Computed properties of CuO2F2 (C2/m)

The starting structure is a calculated one from the Alexandria database (agm002387107). Relaxed with r2SCAN+D3(BJ) (VASP) in place of r2SCAN+D3(BJ) (our DFT code), this cell has proportions that differ by 2%, so its geometry is uncertain.

The geometry is from r2SCAN+D3(BJ) (our DFT code, 500 eV cutoff) under symmetry constraints. Values from the machine-learned potential SevenNet-0+D3(BJ) follow a separate relaxation.

Computing times, on virtual CPUs of a shared AMD EPYC server
Method | k-points | One run
r2SCAN+D3(BJ) (our DFT code) | 9×9×3 | 43 s on 1 CPU
r2SCAN+D3(BJ) (VASP) | 9×9×3 | not given
r2SCAN+D3(BJ)-ATM (our DFT code) | 9×9×3 | 32 s on 1 CPU
TASK (VASP) | 9×9×3 | not given
sX-LDA (VASP) | 5×5×2 | not given
HSE06+D3(BJ) (our DFT code) | 5×5×2 | 48 s on 1 CPU
SevenNet-0+D3(BJ) | n/a | under 1 s on 1 CPU
One run is the wall time to compute the 5-atom cell from scratch, at fixed geometry with those k-points, plus any analysis of its bands, orbitals and charges, which differs between methods. Semilocal runs correct the energies, forces and stresses of HSE06+D3(BJ) (our DFT code) for a coarse k-mesh, and a single run's time leaves them out.

r2SCAN+D3(BJ) often misses the gap of magnetic compounds like this one. Bulk CuO2F2 was computed with parallel spins. At its relaxed geometry under rVV10, the lower of two antiparallel starts ends about 615 meV per magnetic atom higher, and no other order was tried. That test may not hold for r2SCAN+D3(BJ), which finds much larger moments.

Formation energy (eV/atom): r2SCAN+D3(BJ) gives −1.037, SevenNet-0+D3(BJ) gives −0.821
Bulk modulus (GPa): SevenNet-0+D3(BJ) gives 17

Local-orbital LDA in the program CP2K has no result, as it failed a test of convergence. PBEsol+DMFT in the program w2dynamics has no result, as its Monte Carlo chains kept copper's hole in too low an orbital.

At 0 K, rVV10 in our DFT code finds it unstable, with imaginary vibration at the zone centre (down to 35i cm⁻¹).

The crystal is monoclinic (C2/m). Its primitive cell in POSCAR format:
CuO2F2
1.0
3.0359 -1.4571 0.0588
3.0359 1.4571 0.0588
-0.6003 0 7.6535
O F Cu
2 2 1
Direct
0.0517 0.0517 0.5695
0.9483 0.9483 0.4305
0.3551 0.3551 0.8777
0.6449 0.6449 0.1223
0 0 0

Cu has 4 F at 1.92 Å.